Relaxed structures: NbMoB

In NbMoB, a fraction x of the Mo atoms was replaced by W. Every composition used one cell of 12 atoms with 4 of these sites, and the atoms and the lattice relaxed.

NbMoB (P21/m), relaxed in r2SCAN (VASP):
{"group": "P2_1/m", "cell": {"a": 3.254, "b": 3.17, "c": 7.662, "beta": 102.23}, "sites": [["B", "2e", 0.4663, 0.75, 0.9325], ["Mo", "2e", 0.2995, 0.75, 0.5978], ["Nb", "2e", 0.086, 0.75, 0.1726]]}

NbMoB (P21/m), relaxed in PBEsol (VASP):
{"group": "P2_1/m", "cell": {"a": 3.232, "b": 3.153, "c": 7.605, "beta": 102.24}, "sites": [["B", "2e", 0.4661, 0.75, 0.9321], ["Mo", "2e", 0.2993, 0.75, 0.5977], ["Nb", "2e", 0.0861, 0.75, 0.1729]]}

Nb4Mo3WB4 (Cm), relaxed in PBEsol (VASP):
{"group": "Cm", "cell": {"a": 6.466, "b": 6.311, "c": 7.609, "beta": 102.24}, "sites": [["B", "2a", 0.3578, 0, 0.9315], ["B", "2a", 0.3582, 0.5, 0.9325], ["B", "4b", 0.392, 0.25, 0.0679], ["Mo", "2a", 0.2747, 0.5, 0.5979], ["Mo", "4b", 0.4751, 0.25, 0.4016], ["Nb", "2a", 0.1679, 0.5, 0.1726], ["Nb", "2a", 0.1682, 0, 0.173], ["Nb", "4b", 0.0821, 0.25, 0.8277], ["W", "2a", 0.2747, 0, 0.5979]]}

Nb2MoWB2 (Pm), relaxed in r2SCAN (VASP):
{"group": "Pm", "cell": {"a": 3.258, "b": 3.175, "c": 7.66, "beta": 102.25}, "sites": [["B", "1a", 0.5339, 0, 0.0678], ["B", "1b", 0.466, 0.5, 0.9318], ["Mo", "1a", 0.6999, 0, 0.4011], ["Nb", "1a", 0.9145, 0, 0.8283], ["Nb", "1b", 0.0862, 0.5, 0.1727], ["W", "1b", 0.2996, 0.5, 0.5983]]}

Nb2MoWB2 (Pm), relaxed in PBEsol (VASP):
{"group": "Pm", "cell": {"a": 3.235, "b": 3.158, "c": 7.612, "beta": 102.24}, "sites": [["B", "1a", 0.534, 0, 0.068], ["B", "1b", 0.466, 0.5, 0.9318], ["Mo", "1a", 0.7, 0, 0.401], ["Nb", "1a", 0.9144, 0, 0.8283], ["Nb", "1b", 0.0862, 0.5, 0.1728], ["W", "1b", 0.2994, 0.5, 0.5981]]}

Nb4MoW3B4 (Cm), relaxed in PBEsol (VASP):
{"group": "Cm", "cell": {"a": 6.476, "b": 6.322, "c": 7.613, "beta": 102.25}, "sites": [["B", "2a", 0.1419, 0, 0.0679], ["B", "2a", 0.1422, 0.5, 0.0688], ["B", "4b", 0.1079, 0.25, 0.9316], ["Mo", "2a", 0.2249, 0, 0.4008], ["Nb", "2a", 0.3321, 0.5, 0.8281], ["Nb", "2a", 0.3323, 0, 0.8284], ["Nb", "4b", 0.418, 0.25, 0.1723], ["W", "2a", 0.2249, 0.5, 0.4007], ["W", "4b", 0.0249, 0.25, 0.5988]]}

NbWB (P21/m), relaxed in r2SCAN (VASP):
{"group": "P2_1/m", "cell": {"a": 3.26, "b": 3.179, "c": 7.657, "beta": 102.25}, "sites": [["B", "2e", 0.4659, 0.75, 0.9315], ["Nb", "2e", 0.0855, 0.75, 0.1718], ["W", "2e", 0.3003, 0.75, 0.5993]]}

NbWB (P21/m), relaxed in PBEsol (VASP):
{"group": "P2_1/m", "cell": {"a": 3.24, "b": 3.163, "c": 7.614, "beta": 102.25}, "sites": [["B", "2e", 0.4658, 0.75, 0.9314], ["Nb", "2e", 0.0856, 0.75, 0.1718], ["W", "2e", 0.3003, 0.75, 0.5994]]}
